Relaxed structures: CsSr2O6I

In CsSr2O6I, a fraction x of the Sr atoms was replaced by Ba. Every composition used one cell of 10 atoms with 2 of these sites, and the atoms and the lattice relaxed.

CsSr2O6I (R3), relaxed in PBEsol (our DFT code) (doubtful):
{"group": "R3", "cell": {"a": 6.093, "c": 16.582}, "sites": [["Cs", "3a", 0, 0, 0.0027], ["I", "3a", 0, 0, 0.4533], ["O", "9b", 0.0595, 0.596, 0.0488], ["O", "9b", 0.0911, 0.3876, 0.1823], ["Sr", "3a", 0, 0, 0.2551], ["Sr", "3a", 0, 0, 0.7841]]}

CsSr2O6I (R3), relaxed in BLYP+D3(BJ) (SIESTA):
{"group": "R3", "cell": {"a": 6.262, "c": 16.308}, "sites": [["Cs", "3a", 0, 0, 0.989], ["I", "3a", 0, 0, 0.4584], ["O", "9b", 0.0435, 0.7758, 0.3811], ["O", "9b", 0.0643, 0.3954, 0.191], ["Sr", "3a", 0, 0, 0.2525], ["Sr", "3a", 0, 0, 0.7722]]}

CsBa2O6I (R3), relaxed in r2SCAN (our DFT code):
{"group": "R3", "cell": {"a": 6.185, "c": 18.326}, "sites": [["Ba", "3a", 0, 0, 0.1994], ["Ba", "3a", 0, 0, 0.743], ["Cs", "3a", 0, 0, 0.9676], ["I", "3a", 0, 0, 0.5552], ["O", "9b", 0.0405, 0.5098, 0.1646], ["O", "9b", 0.1849, 0.8019, 0.2841]]}
